Relaxed structures: HfZrTiSe6

In HfZrTiSe6, every Ti atom was replaced by V, Mo or W. Each began in the structure of HfZrTiSe6, and the atoms and the lattice relaxed within its symmetry.

HfZrTiSe6 (P312), relaxed in r2SCAN+rVV10 (VASP):
{"group": "P312", "cell": {"a": 6.417, "c": 6.161}, "sites": [["Hf", "1a", 0, 0, 0], ["Se", "6l", 0.0124, 0.3424, 0.251], ["Ti", "1c", "1/3", "2/3", 0], ["Zr", "1e", "2/3", "1/3", 0]]}

HfZrTiSe6 (P312), relaxed in rev-vdW-DF2 (VASP):
{"group": "P312", "cell": {"a": 6.372, "c": 6.104}, "sites": [["Hf", "1a", 0, 0, 0], ["Se", "6l", 0.0121, 0.3427, 0.258], ["Ti", "1c", "1/3", "2/3", 0], ["Zr", "1e", "2/3", "1/3", 0]]}

HfZrVSe6 (P312), spin-polarized, relaxed in rev-vdW-DF2 (VASP):
{"group": "P312", "cell": {"a": 6.288, "c": 6.091}, "sites": [["Hf", "1a", 0, 0, 0], ["Se", "6l", 0.0158, 0.3463, 0.2601], ["V", "1c", "1/3", "2/3", 0], ["Zr", "1e", "2/3", "1/3", 0]]}

HfZrMoSe6 (P312), spin-polarized, relaxed in rev-vdW-DF2 (VASP):
{"group": "P312", "cell": {"a": 6.233, "c": 6.168}, "sites": [["Hf", "1a", 0, 0, 0], ["Mo", "1c", "1/3", "2/3", 0], ["Se", "6l", 0.0108, 0.3412, 0.265], ["Zr", "1e", "2/3", "1/3", 0]]}

HfZrWSe6 (P312), relaxed in rev-vdW-DF2 (VASP):
{"group": "P312", "cell": {"a": 6.212, "c": 6.184}, "sites": [["Hf", "1a", 0, 0, 0], ["Se", "6l", 0.0131, 0.3433, 0.2651], ["W", "1c", "1/3", "2/3", 0], ["Zr", "1e", "2/3", "1/3", 0]]}
